Relaxed structures: CoIn

In CoIn, one In atom in 18 (site 2 of 2) was replaced by Mg, Zn or Ga. All runs used one cell of 36 atoms, in which the atoms and the lattice relaxed.

CoIn (P6/mmm), spin-polarized, relaxed in PBEsol:
{"group": "P6/mmm", "cell": {"a": 5.17, "c": 4.339}, "sites": [["Co", "3f", 0, 0.5, 0], ["In", "1a", 0, 0, 0], ["In", "2d", "1/3", "2/3", 0.5]]}

Mg substituting for In (site 2 of 2) in CoIn (P6/mmm), 1 in 18, spin-polarized, relaxed in PBEsol:
{"group": "P-62m", "cell": {"a": 8.93, "c": 8.715}, "sites": [["Co", "6i", 0, 0.8359, 0.2515], ["Co", "12l", 0.1662, 0.6668, 0.2494], ["In", "1b", 0, 0, 0.5], ["In", "2c", "1/3", "2/3", 0], ["In", "2d", "1/3", "2/3", 0.5], ["In", "3f", 0, 0.6724, 0], ["In", "3g", 0, 0.6651, 0.5], ["In", "6i", 0, 0.3331, 0.2464], ["Mg", "1a", 0, 0, 0]]}

Mg substituting for In (site 2 of 2) in CoIn (P6/mmm), 1 in 18, spin-polarized, relaxed in r2SCAN (doubtful):
{"group": "P-62m", "cell": {"a": 9.0, "c": 9.056}, "sites": [["Co", "6i", 0, 0.8351, 0.2508], ["Co", "12l", 0.1662, 0.6666, 0.2496], ["In", "1b", 0, 0, 0.5], ["In", "2c", "1/3", "2/3", 0], ["In", "2d", "1/3", "2/3", 0.5], ["In", "3f", 0, 0.6718, 0], ["In", "3g", 0, 0.6663, 0.5], ["In", "6i", 0, 0.3326, 0.2461], ["Mg", "1a", 0, 0, 0]]}

Zn substituting for In (site 2 of 2) in CoIn (P6/mmm), 1 in 18, spin-polarized, relaxed in PBEsol:
{"group": "P-62m", "cell": {"a": 8.927, "c": 8.654}, "sites": [["Co", "6i", 0, 0.8397, 0.2468], ["Co", "12l", 0.1661, 0.6675, 0.2493], ["In", "1b", 0, 0, 0.5], ["In", "2c", "1/3", "2/3", 0], ["In", "2d", "1/3", "2/3", 0.5], ["In", "3f", 0, 0.6768, 0], ["In", "3g", 0, 0.6685, 0.5], ["In", "6i", 0, 0.3341, 0.2466], ["Zn", "1a", 0, 0, 0]]}

Zn substituting for In (site 2 of 2) in CoIn (P6/mmm), 1 in 18, spin-polarized, relaxed in r2SCAN (doubtful):
{"group": "P-62m", "cell": {"a": 8.99, "c": 9.008}, "sites": [["Co", "6i", 0, 0.8375, 0.2471], ["Co", "12l", 0.1661, 0.6673, 0.2491], ["In", "1b", 0, 0, 0.5], ["In", "2c", "1/3", "2/3", 0], ["In", "2d", "1/3", "2/3", 0.5], ["In", "3f", 0, 0.6783, 0], ["In", "3g", 0, 0.6681, 0.5], ["In", "6i", 0, 0.3336, 0.2462], ["Zn", "1a", 0, 0, 0]]}

Ga substituting for In (site 2 of 2) in CoIn (P6/mmm), 1 in 18, spin-polarized, relaxed in PBEsol:
{"group": "P-62m", "cell": {"a": 8.947, "c": 8.602}, "sites": [["Co", "6i", 0, 0.8395, 0.2434], ["Co", "12l", 0.1663, 0.6672, 0.2498], ["Ga", "1a", 0, 0, 0], ["In", "1b", 0, 0, 0.5], ["In", "2c", "1/3", "2/3", 0], ["In", "2d", "1/3", "2/3", 0.5], ["In", "3f", 0, 0.6719, 0], ["In", "3g", 0, 0.6703, 0.5], ["In", "6i", 0, 0.3339, 0.2478]]}

Ga substituting for In (site 2 of 2) in CoIn (P6/mmm), 1 in 18, spin-polarized, relaxed in r2SCAN (doubtful):
{"group": "P-62m", "cell": {"a": 9.001, "c": 8.99}, "sites": [["Co", "6i", 0, 0.8378, 0.2449], ["Co", "12l", 0.1664, 0.6671, 0.2494], ["Ga", "1a", 0, 0, 0], ["In", "1b", 0, 0, 0.5], ["In", "2c", "1/3", "2/3", 0], ["In", "2d", "1/3", "2/3", 0.5], ["In", "3f", 0, 0.6738, 0], ["In", "3g", 0, 0.6689, 0.5], ["In", "6i", 0, 0.3339, 0.248]]}
